Relaxed structures: Sn2GeSi3N8

In Sn2GeSi3N8, one Sn atom in 4 (4-fold site) was replaced by Sb, Ce or Bi. All runs used one cell of 28 atoms, in which the atoms and the lattice relaxed.

Sn2GeSi3N8 (R3m), relaxed in r2SCAN:
{"group": "R3m", "cell": {"a": 5.802, "c": 14.591}, "sites": [["Ge", "3a", 0, 0, 0.7559], ["N", "3a", 0, 0, 0.1394], ["N", "3a", 0, 0, 0.6149], ["N", "9b", 0.0183, 0.5091, 0.137], ["N", "9b", 0.183, 0.366, 0.9432], ["Si", "9b", 0.0043, 0.5021, 0.8754], ["Sn", "3a", 0, 0, 0.3752], ["Sn", "3a", 0, 0, 0.9978]]}

Sb substituting for Sn (4-fold site) in Sn2GeSi3N8 (R3m), 1 in 4, relaxed in r2SCAN:
28
Lattice="-5.7884 0 0 2.8942 -5.0129 0 0 3.3419 9.886" pbc="T T T"
Sb 0 0 0.017
N -1.31 -4.098 0.86
N 1.31 -4.098 0.86
N 0 -1.829 0.86
N -2.894 -1.671 0.859
Si -1.446 -2.507 1.876
Si 1.446 -2.507 1.876
Si -2.894 0.002 1.876
N 0 -3.342 2.841
N -2.894 -3.253 2.929
N -4.264 -0.88 2.929
N -1.524 -0.88 2.929
Ge 0 0 3.642
Sn -2.894 -1.671 4.337
Sn 0 -3.342 4.938
N 0 0 5.74
N -1.58 -2.43 5.776
N 1.58 -2.43 5.776
N -2.894 -0.153 5.776
Si -1.46 -0.843 6.769
Si 1.46 -0.843 6.769
Si 0 1.686 6.769
N -2.894 -1.671 7.722
N 0 -1.571 7.846
N -4.428 0.785 7.846
N -1.36 0.785 7.846
Ge -2.894 1.671 8.523
Sn 0 0 9.258

Sb substituting for Sn (4-fold site) in Sn2GeSi3N8 (R3m), 1 in 4, relaxed in PBEsol:
28
Lattice="-5.7922 0 0 2.8961 -5.0162 0 0 3.3441 9.8831" pbc="T T T"
Sb 0 0 0.007
N -1.312 -4.102 0.858
N 1.312 -4.102 0.858
N 0 -1.829 0.858
N -2.896 -1.672 0.851
Si -1.45 -2.507 1.875
Si 1.45 -2.507 1.875
Si -2.896 -0.002 1.875
N 0 -3.344 2.834
N -2.896 -3.254 2.921
N -4.266 -0.881 2.921
N -1.526 -0.881 2.921
Ge 0 0 3.646
Sn -2.896 -1.672 4.336
Sn 0 -3.344 4.936
N 0 0 5.738
N -1.581 -2.431 5.782
N 1.581 -2.431 5.782
N -2.896 -0.154 5.782
Si -1.455 -0.84 6.771
Si 1.455 -0.84 6.771
Si 0 1.681 6.771
N -2.896 -1.672 7.733
N 0 -1.572 7.84
N -4.431 0.786 7.84
N -1.361 0.786 7.84
Ge -2.896 1.672 8.534
Sn 0 0 9.254

Ce substituting for Sn (4-fold site) in Sn2GeSi3N8 (R3m), 1 in 4, relaxed in r2SCAN:
28
Lattice="-5.8317 0 0 2.9158 -5.0504 0 0 3.3669 9.9051" pbc="T T T"
N -2.916 -1.683 0.785
N -1.272 -4.101 0.911
N 1.272 -4.101 0.911
N 0 -1.898 0.911
Si -1.414 -2.551 1.891
Si 1.414 -2.551 1.891
Si -2.916 0.051 1.891
N 0 -3.367 2.938
N -2.916 -3.275 2.925
N -4.295 -0.887 2.925
N -1.537 -0.887 2.925
Ge 0 0 3.626
Sn -2.916 -1.683 4.325
Sn -2.916 1.683 4.975
N 0 0 5.743
N -1.59 -2.449 5.761
N 1.59 -2.449 5.761
N -2.916 -0.152 5.761
Si -1.491 -0.861 6.762
Si 1.491 -0.861 6.762
Si 0 1.722 6.762
N -2.916 -1.683 7.669
N 0 -1.591 7.879
N -4.454 0.795 7.879
N -1.378 0.795 7.879
Ge -2.916 1.683 8.571
Sn 0 0 9.294
Ce -2.916 -1.683 9.881

Ce substituting for Sn (4-fold site) in Sn2GeSi3N8 (R3m), 1 in 4, relaxed in PBEsol:
28
Lattice="-5.8313 0 0 2.9156 -5.05 0 0 3.3667 9.9094" pbc="T T T"
N -2.916 -1.683 0.784
N -1.277 -4.104 0.911
N 1.277 -4.104 0.911
N 0 -1.893 0.911
Si -1.417 -2.548 1.893
Si 1.417 -2.548 1.893
Si -2.916 0.047 1.893
N 0 -3.367 2.937
N -2.916 -3.274 2.922
N -4.293 -0.888 2.922
N -1.538 -0.888 2.922
Ge 0 0 3.633
Sn -2.916 -1.683 4.331
Sn -2.916 1.683 4.974
N 0 0 5.743
N -1.588 -2.45 5.769
N 1.588 -2.45 5.769
N -2.916 -0.151 5.769
Si -1.487 -0.859 6.768
Si 1.487 -0.859 6.768
Si 0 1.717 6.768
N -2.916 -1.683 7.677
N 0 -1.589 7.877
N -4.455 0.794 7.877
N -1.376 0.794 7.877
Ge -2.916 1.683 8.579
Sn 0 0 9.299
Ce -2.916 -1.683 9.879

Bi substituting for Sn (4-fold site) in Sn2GeSi3N8 (R3m), 1 in 4, spin-polarized, relaxed in r2SCAN:
28
Lattice="-5.8206 0 0 2.9103 -5.0408 0 0 3.3605 9.9153" pbc="T T T"
N -2.91 -1.68 0.828
N -1.274 -4.096 0.915
N 1.274 -4.096 0.915
N 0 -1.89 0.915
Si -1.436 -2.532 1.894
Si 1.436 -2.532 1.894
Si -2.91 0.023 1.894
N 0 -3.361 2.91
N -2.91 -3.268 2.941
N -4.286 -0.886 2.941
N -1.535 -0.886 2.941
Ge 0 0 3.629
Sn -2.91 -1.68 4.341
Sn -2.91 1.68 4.962
N 0 0 5.746
N -1.585 -2.446 5.77
N 1.585 -2.446 5.77
N -2.91 -0.15 5.77
Si -1.472 -0.85 6.77
Si 1.472 -0.85 6.77
Si 0 1.7 6.77
N -2.91 -1.68 7.64
N 0 -1.583 7.878
N -4.45 0.791 7.878
N -1.371 0.791 7.878
Ge -2.91 1.68 8.559
Sn 0 0 9.303
Bi -2.91 -1.68 9.912

Bi substituting for Sn (4-fold site) in Sn2GeSi3N8 (R3m), 1 in 4, spin-polarized, relaxed in PBEsol (doubtful):
28
Lattice="-5.8264 0 0 2.9132 -5.0458 0 0 3.3639 9.9102" pbc="T T T"
N -2.913 -1.682 0.826
N -1.271 -4.098 0.906
N 1.271 -4.098 0.906
N 0 -1.897 0.906
Si -1.442 -2.532 1.892
Si 1.442 -2.532 1.892
Si -2.913 0.017 1.892
N 0 -3.364 2.902
N -2.913 -3.271 2.932
N -4.289 -0.887 2.932
N -1.537 -0.887 2.932
Ge 0 0 3.637
Sn -2.913 -1.682 4.341
Sn -2.913 1.682 4.961
N 0 0 5.742
N -1.587 -2.447 5.778
N 1.587 -2.447 5.778
N -2.913 -0.151 5.778
Si -1.471 -0.849 6.772
Si 1.471 -0.849 6.772
Si 0 1.698 6.772
N -2.913 -1.682 7.662
N 0 -1.583 7.867
N -4.455 0.792 7.867
N -1.371 0.792 7.867
Ge -2.913 1.682 8.561
Sn 0 0 9.291
Bi -2.913 -1.682 9.905
